Relaxed structures: Si5Ge7N16

One point defect at a time was put into Si5Ge7N16: N vacancy (site 15 of 16); N vacancy (site 16 of 16); Ge vacancy (site 7 of 7). The perfect cell has 28 atoms. Its lattice was held, and the atoms relaxed.

A neutral N vacancy (site 15 of 16) in Si5Ge7N16 (P1), 28-atom cell, spin-polarized, relaxed in PBE (VASP):
27
Lattice="0.0296 0.0044 5.8578 8.0633 -0.0086 0.0407 4.0241 7.0143 0.0257" pbc="T T T"
N 8.117 0.145 0.061
N 8.134 4.599 0.821
Si 9.479 3.547 1.187
Ge 6.425 3.964 1.172
Ge 8.313 6.405 1.177
N 6.72 2.15 1.395
N 6.554 7.008 1.369
N 10.771 4.718 1.491
N 9.273 2.628 2.679
N 9.16 6.608 2.847
Ge 7.69 1.679 2.899
N 5.866 4.547 2.853
Si 10.648 5.698 2.91
Ge 5.724 6.391 2.941
N 11.976 6.824 3.024
N 4.111 2.472 3.747
Ge 2.397 3.233 3.995
Ge 4.303 0.656 4.114
Si 5.508 3.428 4.146
N 2.542 0.116 4.382
N 6.751 2.214 4.405
N 5.298 4.311 5.633
N 5.253 0.292 5.684
N 1.818 2.477 5.692
Si 1.736 0.711 5.818
Si 6.751 1.185 5.83
Ge 3.685 5.303 5.75

A neutral N vacancy (site 16 of 16) in Si5Ge7N16 (P1), 28-atom cell, spin-polarized, relaxed in PBE (VASP):
27
Lattice="0.0296 0.0044 5.8578 8.0633 -0.0086 0.0407 4.0241 7.0143 0.0257" pbc="T T T"
N 8.063 4.647 0.838
Ge 8.149 6.522 1.112
Si 9.446 3.632 1.217
Ge 6.391 3.935 1.187
N 6.776 2.147 1.38
N 10.744 4.789 1.469
N 9.294 2.714 2.721
N 9.133 6.666 2.741
N 5.783 4.499 2.848
Ge 7.722 1.726 2.906
Si 10.66 5.824 2.889
Ge 5.758 6.387 2.886
N 12.003 6.92 3.007
N 4.114 2.377 3.775
Ge 4.361 0.577 4.105
Ge 2.416 3.04 4.08
Si 5.475 3.397 4.15
N 10.786 4.842 4.317
N 2.585 0.052 4.407
N 6.778 2.238 4.417
N 5.323 0.261 5.66
N 5.245 4.269 5.651
Si 1.794 0.69 5.788
Si 6.789 1.18 5.822
N 1.796 2.441 5.781
Ge 3.705 5.299 5.795
N 0.141 0.112 5.853
